Crystal record: Ag2FeGeO4 (Pc)

The starting structure is that of Na2ZnGeO4 (Pc), with Zn replaced by Fe, and Na replaced by Ag.

Method
VASP relaxed the atoms and the lattice in PBE+U, with PBE PAW potentials (O, Fe_pv, Ge_d, Ag), a 520 eV cutoff, Gaussian smearing of 0.05 eV, U = 5.3 eV on Fe d and 5×4×3 k-points along the computed cell's own vectors. r2SCAN was run once at that geometry, with no U, from the same starting spins. The spins are collinear and spin–orbit coupling is left out, so no moment has an orbital part. An atom's moment is the part within a sphere round it, so the atoms' moments needn't add up to the cell's. In a test, such moments on V to Ni lay typically 0.2 to 0.4 μB from measured ordered moments. In a test, a search of spin orders like the one below ended with antiparallel spins for three in four known antiferromagnets, and with parallel ones for seven in eight ferromagnets.

Computing times, on virtual CPUs of a shared server
Method | k-points | Work | Runs | Total CPU time
PBE+U (VASP) | 5×4×3 | 1 cell of 16 atoms, relaxed | 8 | 4.2 h
r2SCAN (VASP) | 5×4×3 | 1 cell of 16 atoms, fixed geometry | 1 | 51 min
A total includes any relaxation, mostly from another method's geometry, and further runs for band edges, spin states, other properties or references, whose cells and meshes can differ.

In a metal, r2SCAN tends to overstate moments. The PBE+U formation energy is against the pure elements, each relaxed by the same method but with no U on Fe. It includes the fitted corrections of Wang et al. (2021) that the Materials Project uses: −0.687 eV for each O and −2.256 eV for each Fe. In a test on known compounds, such values lay typically 0.05 eV per atom from measured enthalpies, and over 0.18 in one case of ten. It doesn't show whether the crystal is stable against other compounds.

Structure
The crystal is monoclinic (Pc). Its 16-atom cell in JSON:
{"lattice_angstrom": [[5.6693, 0.0, 0.1107], [0.0, 5.862, 0.0], [-5.5059, 0.0, 6.9526]], "species": ["O", "O", "O", "O", "O", "O", "O", "O", "Fe", "Fe", "Ge", "Ge", "Ag", "Ag", "Ag", "Ag"], "fractional": [[0.5969, 0.3018, 0.7817], [0.5969, 0.6982, 0.2817], [0.3115, 0.8092, 0.4559], [0.3115, 0.1908, 0.9559], [0.9811, 0.8508, 0.0473], [0.1311, 0.5991, 0.7217], [0.1311, 0.4009, 0.2217], [0.9811, 0.1492, 0.5473], [0.001, 0.1874, 0.0027], [0.001, 0.8126, 0.5027], [0.257, 0.6883, 0.252], [0.257, 0.3117, 0.752], [0.5158, 0.8031, 0.9943], [0.7315, 0.3072, 0.2444], [0.5158, 0.1969, 0.4943], [0.7315, 0.6928, 0.7444]]}

Spin moments in μB, in the same order of atoms:
PBE+U: 0.03 0.03 0.02 0.02 0.03 0.03 0.03 0.03 3.72 3.72 0.02 0.02 0.01 0.01 0.01 0.01
r2SCAN: 0.07 0.07 0.07 0.07 0.07 0.08 0.08 0.07 3.72 3.72 0.02 0.02 0.02 0.02 0.02 0.02

Results
Net spin moment of the 16-atom cell: PBE+U gives 8.03 μB, r2SCAN gives 8.41 μB
Formation energy: PBE+U gives −1.282 eV/atom
Volume: PBE+U gives 14.66 Å³ per atom

In PBE+U the state given has parallel spins, and no gap or one of under 0.1 eV. Its spins started with sizes of 5 μB on Fe. The crystal was first relaxed from a start with parallel spins, and one other pattern of signs was then tried at that geometry. The first state is the one given. The other had antiparallel spins that cancel, and lay within 1 meV per atom of Fe of it, above or below. So small a difference leaves the true order open. The relaxation kept the symmetry of the atoms and their starting spins. Any distortions of under 0.02 Å were then averaged out.